Relaxed structures: ScAl

Biaxial strain was applied to ScAl in the (001) plane. Positive strain is tensile. The atoms and the rest of the lattice relaxed, so that the only stress is the imposed one.

ScAl (Pm-3m), -0.5% biaxial strain in the (001) plane, relaxed in PBEsol:
{"group": "P4/mmm", "cell": {"a": 3.328, "c": 3.37}, "sites": [["Al", "1a", 0, 0, 0], ["Sc", "1d", 0.5, 0.5, 0.5]]}

ScAl (Pm-3m), -1% biaxial strain in the (001) plane, relaxed in PBEsol:
{"group": "P4/mmm", "cell": {"a": 3.311, "c": 3.397}, "sites": [["Al", "1a", 0, 0, 0], ["Sc", "1d", 0.5, 0.5, 0.5]]}

ScAl (Pm-3m), -1.5% biaxial strain in the (001) plane, relaxed in PBEsol:
{"group": "P4/mmm", "cell": {"a": 3.294, "c": 3.424}, "sites": [["Al", "1a", 0, 0, 0], ["Sc", "1d", 0.5, 0.5, 0.5]]}

ScAl (Pm-3m), -1.5% biaxial strain in the (001) plane, other dimensions held, relaxed in PBEsol:
{"group": "P4/mmm", "cell": {"a": 3.294, "c": 3.344}, "sites": [["Al", "1a", 0, 0, 0], ["Sc", "1d", 0.5, 0.5, 0.5]]}
